Tetragonal K3NbO4 from first principles

K3NbO4 was modelled from Rb3NbO4 (I-42m) by replacing Rb by K.

How was it computed?
The geometry is from HSE06 (VASP, 520 eV cutoff) under symmetry constraints. Single-point runs followed with the hybrid DD-r2SCANH (VASP). Values from r2SCAN (VASP) and the machine-learned potential SevenNet-l3i5 follow a separate relaxation.

Computing times, on virtual CPUs of a shared Intel Xeon server
Method | k-points | One run
HSE06 (VASP) | 2×2×2 | 7.6 min on 1 CPU
r2SCAN (VASP) | 6×6×6 | 3.1 min on 2 CPUs
DD-r2SCANH (VASP) | 3×3×3 | 6 min on 8 CPUs
HSE06+BSE (VASP) | 5×5×5 | 15 min on 16 CPUs
SevenNet-l3i5 | n/a | under 1 s on 1 CPU
One run is the wall time to compute the 8-atom cell from scratch, at fixed geometry with those k-points, plus any analysis of its bands, orbitals and charges, which differs between methods. One run of DD-r2SCANH (VASP) leaves out the run for its permittivity. Semilocal runs correct the energies, forces and stresses of HSE06 (VASP) for a coarse k-mesh, and a single run's time leaves them out. The time of a method with +BSE in its name includes its semilocal bands and screening, but not the run whose gap it borrows.

DD-r2SCANH is a dielectric-dependent global hybrid on r2SCAN, whose share of exact exchange is 1/ε∞. By the cell's electronic permittivity in PBEsol, 1/ε∞ is 39.7%. The HSE06 k-mesh is coarse, which can put its gap about 0.1 eV off.

What does the calculation predict?
Band gap (eV): HSE06 gives 5.08, r2SCAN gives 4.09, DD-r2SCANH gives 7.24
Formation energy (eV/atom): HSE06 gives −2.272, r2SCAN gives −2.391, SevenNet-l3i5 gives −2.158
Volume per atom (Å³): HSE06 gives 21.91, r2SCAN gives 21.70, SevenNet-l3i5 gives 22.44
Bulk modulus (GPa): HSE06 gives 34, r2SCAN gives 36, SevenNet-l3i5 gives 36
Harmonic-mean electron mass (m_e): r2SCAN gives 0.647
Shear modulus (GPa): HSE06 gives 12, r2SCAN gives 10, SevenNet-l3i5 gives 11

In HSE06 the valence edge is mainly O p; the conduction edge is mainly K s and O s. mBJ in the program VASP has no result, as it failed a test of convergence. Excitons were added by the Bethe-Salpeter equation (HSE06+BSE, in VASP), on r2SCAN bands moved rigidly to the gap of HSE06. In tests, such excitons' binding energies lay 10 to 90% above those of published calculations. The ions are held still. In a polar crystal their screening weakens the real binding, at times severalfold if it is well under 1 eV. The equation's k-mesh and limited bands can put its refractive index 5% off, or 10% near the absorption edge. HSE06's gap is often 1 to 3 eV too narrow in a wide-gap crystal, and about 1 eV in a thin film, which puts the excitons too low by as much, and an index up to 15% too high. In HSE06+BSE, the lowest direct exciton's binding energy is 1.26 eV, the lowest bright exciton's energy is 4.10 eV and the mean refractive index at 589 nm is 1.68. The binding energy counts from the smallest direct gap, and that exciton is dark or weak.

What is known of its stability?
At 0 K, PBEsol in the program VASP finds no imaginary vibration at the zone centre.

Where are the atoms?
{"space_group": "I-42m (No. 121)", "abc_angstrom": [5.703, 5.703, 10.777], "angles": [90, 90, 90], "sites": [["O", "8i", 0.3126, 0.3126, 0.0986], ["K", "2a", 0, 0, 0], ["K", "4d", 0, 0.5, 0.25], ["Nb", "2b", 0, 0, 0.5]]}

K has 4 O at 2.64 to 2.74 Å; Nb has 4 O at 1.85 Å.